Mn2SnO5 (Cmcm)

The starting structure is that of Fe2TiO5 (Cmcm), with Fe replaced by Mn, and Ti replaced by Sn.

VASP relaxed the atoms and the lattice in PBE+U, with PBE PAW potentials (O, Mn_pv, Sn_d), a 520 eV cutoff, Gaussian smearing of 0.05 eV, U = 3.9 eV on Mn d and 6×6×2 k-points along the computed cell's own vectors. r2SCAN was run once at that geometry, with no U, from the same starting spins. The spins are collinear and spin–orbit coupling is left out, so no moment has an orbital part. An atom's moment is the part within a sphere round it, so the atoms' moments needn't add up to the cell's. In a test, such moments on V to Ni lay typically 0.2 to 0.4 μB from measured ordered moments. In a test, a search of spin orders like the one below ended with antiparallel spins for three in four known antiferromagnets, and with parallel ones for seven in eight ferromagnets.

Computing times, on virtual CPUs of a shared Intel Xeon server
Method | k-points | Work | Runs | Total CPU time
PBE+U (VASP) | 6×6×2 | 1 cell of 16 atoms, relaxed | 11 | 2.5 h
r2SCAN (VASP) | 6×6×2 | 1 cell of 16 atoms, fixed geometry | 1 | 35 min
A total includes any relaxation, mostly from another method's geometry, and further runs for band edges, spin states, other properties or references, whose cells and meshes can differ.

A machine-learned potential finds that the relaxed structure, once disturbed, distorts and gains about 10 meV per atom or more. The PBE+U formation energy is against the pure elements, each relaxed by the same method but with no U on Mn. It includes the fitted corrections of Wang et al. (2021) that the Materials Project uses: −0.687 eV for each O and −1.668 eV for each Mn. In a test on known compounds, such values lay typically 0.05 eV per atom from measured enthalpies, and over 0.18 in one case of ten. It doesn't show whether the crystal is stable against other compounds.

The crystal is orthorhombic (Cmcm). Its 16-atom cell in fractional coordinates:
a, b, c = 5.332, 5.332, 10.526 Å; α, β, γ = 90°, 90°, 136.36°
O 0.7045 0.2955 0.5729
O 0.2955 0.7045 0.4271
O 0.2955 0.7045 0.0729
O 0.7045 0.2955 0.9271
O 0.9654 0.0346 0.6147
O 0.0346 0.9654 0.3853
O 0.2513 0.7487 0.75
O 0.7487 0.2513 0.25
O 0.0346 0.9654 0.1147
O 0.9654 0.0346 0.8853
Mn 0.8582 0.1418 0.4525
Mn 0.1418 0.8582 0.5475
Mn 0.1418 0.8582 0.9525
Mn 0.8582 0.1418 0.0475
Sn 0.8186 0.1814 0.75
Sn 0.1814 0.8186 0.25

Spin moments in μB, in the same order of atoms:
PBE+U: −0.07 0.07 −0.07 0.07 0.01 −0.01 0.00 0.00 0.01 −0.01 3.86 −3.86 3.86 −3.86 0.00 0.00
r2SCAN: −0.08 0.08 −0.08 0.08 0.01 −0.01 0.00 0.00 0.01 −0.01 3.71 −3.71 3.71 −3.71 0.00 0.00

Net spin moment of the 16-atom cell: PBE+U gives 0.00 μB, r2SCAN gives 0.00 μB
Formation energy: PBE+U gives −1.952 eV/atom
Volume: PBE+U gives 12.91 Å³ per atom

In PBE+U the state given has antiparallel spins that cancel, and a gap at the computed k-points. Its spins started with sizes of 5 μB on Mn. The crystal was first relaxed from a start with parallel spins, and two other patterns of signs were then tried at that geometry. The lower lay 12 meV per atom of Mn below the first state, so it was relaxed in its turn and is the one given. The first had parallel spins, with a net moment of 16.00 μB for this cell. An order that wasn't tried may lie lower. The relaxation kept the symmetry of the atoms and their starting spins. Any distortions of under 0.02 Å were then averaged out.